Relaxed structures: Nb5WC3N3

One point defect at a time was put into Nb5WC3N3: C vacancy (site 1 of 3); N vacancy (site 1 of 3). The perfect cell has 48 atoms. Its lattice was held, and the atoms relaxed.

Nb5WC3N3 (P3m1), relaxed in r2SCAN+SOC:
{"group": "P3m1", "cell": {"a": 2.978, "c": 17.209}, "sites": [["C", "1c", "2/3", "1/3", 0.1691], ["C", "1c", "2/3", "1/3", 0.6606], ["C", "1c", "2/3", "1/3", 0.9981], ["N", "1c", "2/3", "1/3", 0.3373], ["N", "1c", "2/3", "1/3", 0.5031], ["N", "1c", "2/3", "1/3", 0.8313], ["Nb", "1a", 0, 0, 0.0834], ["Nb", "1a", 0, 0, 0.2495], ["Nb", "1a", 0, 0, 0.4174], ["Nb", "1a", 0, 0, 0.7493], ["Nb", "1a", 0, 0, 0.9171], ["W", "1a", 0, 0, 0.5837]]}

A neutral C vacancy (site 1 of 3) in Nb5WC3N3 (P3m1), 48-atom cell, relaxed in r2SCAN:
{"group": "P3m1", "cell": {"a": 5.956, "c": 17.212}, "sites": [["C", "1a", 0, 0, 0.3396], ["C", "1a", 0, 0, 0.8324], ["C", "3d", 0.0002, 0.5001, 0.3395], ["C", "3d", 0.0024, 0.5012, 0.0018], ["C", "3d", 0.0029, 0.5014, 0.831], ["N", "1a", 0, 0, 0.1681], ["N", "1a", 0, 0, 0.4969], ["N", "1a", 0, 0, 0.6627], ["N", "3d", 0.0028, 0.5014, 0.1683], ["N", "3d", 0.5, 0, 0.4969], ["N", "3d", 0.5003, 0.0005, 0.6627], ["Nb", "1c", "2/3", "1/3", 0.0832], ["Nb", "1c", "2/3", "1/3", 0.2514], ["Nb", "1c", "2/3", "1/3", 0.5824], ["Nb", "1c", "2/3", "1/3", 0.7496], ["Nb", "1c", "2/3", "1/3", 0.9165], ["Nb", "3d", 0.166, 0.332, 0.7502], ["Nb", "3d", 0.1663, 0.3327, 0.2511], ["Nb", "3d", 0.1667, 0.3334, 0.5825], ["Nb", "3d", 0.1693, 0.3387, 0.0845], ["Nb", "3d", 0.17, 0.34, 0.9147], ["W", "1c", "2/3", "1/3", 0.4164], ["W", "3d", 0.1667, 0.3334, 0.4165]]}

A neutral C vacancy (site 1 of 3) in Nb5WC3N3 (P3m1), 48-atom cell, relaxed in PBEsol:
{"group": "P3m1", "cell": {"a": 5.916, "c": 17.115}, "sites": [["C", "1a", 0, 0, 0.3389], ["C", "1a", 0, 0, 0.8322], ["C", "3d", 0.0001, 0.5001, 0.3388], ["C", "3d", 0.0029, 0.5015, 0.8311], ["C", "3d", 0.003, 0.5015, 0.0018], ["N", "1a", 0, 0, 0.168], ["N", "1a", 0, 0, 0.4972], ["N", "1a", 0, 0, 0.663], ["N", "3d", 0.0031, 0.5016, 0.1683], ["N", "3d", 0.5, 0, 0.4972], ["N", "3d", 0.5002, 0.0005, 0.663], ["Nb", "1c", "2/3", "1/3", 0.0836], ["Nb", "1c", "2/3", "1/3", 0.2513], ["Nb", "1c", "2/3", "1/3", 0.5824], ["Nb", "1c", "2/3", "1/3", 0.7493], ["Nb", "1c", "2/3", "1/3", 0.9165], ["Nb", "3d", 0.1661, 0.3322, 0.7498], ["Nb", "3d", 0.1663, 0.3326, 0.2509], ["Nb", "3d", 0.1667, 0.3333, 0.5825], ["Nb", "3d", 0.169, 0.3379, 0.0847], ["Nb", "3d", 0.1694, 0.3387, 0.9149], ["W", "1c", "2/3", "1/3", 0.4165], ["W", "3d", 0.1667, 0.3334, 0.4166]]}

A neutral C vacancy (site 1 of 3) in Nb5WC3N3 (P3m1), 48-atom cell, relaxed in r2SCAN+SOC:
{"group": "P3m1", "cell": {"a": 5.956, "c": 17.209}, "sites": [["C", "1a", 0, 0, 0.3395], ["C", "1a", 0, 0, 0.8324], ["C", "3d", 0.0002, 0.5001, 0.3394], ["C", "3d", 0.0024, 0.5012, 0.0018], ["C", "3d", 0.0028, 0.5014, 0.831], ["N", "1a", 0, 0, 0.1681], ["N", "1a", 0, 0, 0.4969], ["N", "1a", 0, 0, 0.6627], ["N", "3d", 0.0028, 0.5014, 0.1684], ["N", "3d", 0.5, 0, 0.4969], ["N", "3d", 0.5003, 0.0005, 0.6626], ["Nb", "1c", "2/3", "1/3", 0.0832], ["Nb", "1c", "2/3", "1/3", 0.2515], ["Nb", "1c", "2/3", "1/3", 0.5824], ["Nb", "1c", "2/3", "1/3", 0.7496], ["Nb", "1c", "2/3", "1/3", 0.9165], ["Nb", "3d", 0.166, 0.332, 0.7502], ["Nb", "3d", 0.1663, 0.3327, 0.2511], ["Nb", "3d", 0.1667, 0.3334, 0.5825], ["Nb", "3d", 0.1693, 0.3386, 0.0845], ["Nb", "3d", 0.17, 0.34, 0.9147], ["W", "1c", "2/3", "1/3", 0.4164], ["W", "3d", 0.1667, 0.3334, 0.4165]]}

A neutral N vacancy (site 1 of 3) in Nb5WC3N3 (P3m1), 48-atom cell, relaxed in r2SCAN:
{"group": "P3m1", "cell": {"a": 5.956, "c": 17.212}, "sites": [["C", "1a", 0, 0, 0.0031], ["C", "1a", 0, 0, 0.3389], ["C", "1a", 0, 0, 0.831], ["C", "3d", 0.0007, 0.5004, 0.3394], ["C", "3d", 0.0019, 0.5009, 0.0016], ["C", "3d", 0.5001, 0.0003, 0.8309], ["N", "1a", 0, 0, 0.4969], ["N", "1a", 0, 0, 0.6626], ["N", "3d", 0.0003, 0.5002, 0.6627], ["N", "3d", 0.0025, 0.5012, 0.1689], ["N", "3d", 0.5001, 0.0001, 0.4967], ["Nb", "1c", "2/3", "1/3", 0.0836], ["Nb", "1c", "2/3", "1/3", 0.2507], ["Nb", "1c", "2/3", "1/3", 0.5827], ["Nb", "1c", "2/3", "1/3", 0.7503], ["Nb", "1c", "2/3", "1/3", 0.9159], ["Nb", "3d", 0.166, 0.3321, 0.9165], ["Nb", "3d", 0.1667, 0.3334, 0.5827], ["Nb", "3d", 0.1667, 0.3335, 0.7504], ["Nb", "3d", 0.1686, 0.3372, 0.2517], ["Nb", "3d", 0.169, 0.338, 0.0817], ["W", "1c", "2/3", "1/3", 0.4167], ["W", "3d", 0.1663, 0.3325, 0.4164]]}

A neutral N vacancy (site 1 of 3) in Nb5WC3N3 (P3m1), 48-atom cell, relaxed in PBEsol:
{"group": "P3m1", "cell": {"a": 5.916, "c": 17.115}, "sites": [["C", "1b", "1/3", "2/3", 0.0031], ["C", "1b", "1/3", "2/3", 0.3381], ["C", "1b", "1/3", "2/3", 0.8311], ["C", "3d", 0.333, 0.1665, 0.831], ["C", "3d", 0.3344, 0.1672, 0.3387], ["C", "3d", 0.3353, 0.1677, 0.0017], ["N", "1b", "1/3", "2/3", 0.4972], ["N", "1b", "1/3", "2/3", 0.6629], ["N", "3d", 0.3332, 0.1666, 0.497], ["N", "3d", 0.3336, 0.1668, 0.6629], ["N", "3d", 0.3357, 0.1679, 0.1688], ["Nb", "1a", 0, 0, 0.0841], ["Nb", "1a", 0, 0, 0.2507], ["Nb", "1a", 0, 0, 0.5826], ["Nb", "1a", 0, 0, 0.7498], ["Nb", "1a", 0, 0, 0.9159], ["Nb", "3d", 0.0009, 0.5005, 0.9165], ["Nb", "3d", 0.5, 0, 0.5826], ["Nb", "3d", 0.5, 0.0001, 0.75], ["Nb", "3d", 0.5017, 0.0034, 0.2515], ["Nb", "3d", 0.502, 0.0041, 0.0823], ["W", "1a", 0, 0, 0.4169], ["W", "3d", 0.0008, 0.5004, 0.4166]]}

A neutral N vacancy (site 1 of 3) in Nb5WC3N3 (P3m1), 48-atom cell, relaxed in r2SCAN+SOC:
{"group": "P3m1", "cell": {"a": 5.956, "c": 17.209}, "sites": [["C", "1a", 0, 0, 0.0031], ["C", "1a", 0, 0, 0.3389], ["C", "1a", 0, 0, 0.831], ["C", "3d", 0.0007, 0.5004, 0.3393], ["C", "3d", 0.0019, 0.5009, 0.0016], ["C", "3d", 0.5001, 0.0003, 0.8309], ["N", "1a", 0, 0, 0.4969], ["N", "1a", 0, 0, 0.6626], ["N", "3d", 0.0003, 0.5002, 0.6626], ["N", "3d", 0.0025, 0.5012, 0.1689], ["N", "3d", 0.5001, 0.0001, 0.4967], ["Nb", "1c", "2/3", "1/3", 0.0836], ["Nb", "1c", "2/3", "1/3", 0.2507], ["Nb", "1c", "2/3", "1/3", 0.5827], ["Nb", "1c", "2/3", "1/3", 0.7503], ["Nb", "1c", "2/3", "1/3", 0.9159], ["Nb", "3d", 0.166, 0.3321, 0.9165], ["Nb", "3d", 0.1667, 0.3334, 0.5827], ["Nb", "3d", 0.1667, 0.3335, 0.7504], ["Nb", "3d", 0.1686, 0.3372, 0.2517], ["Nb", "3d", 0.169, 0.338, 0.0817], ["W", "1c", "2/3", "1/3", 0.4167], ["W", "3d", 0.1663, 0.3325, 0.4164]]}
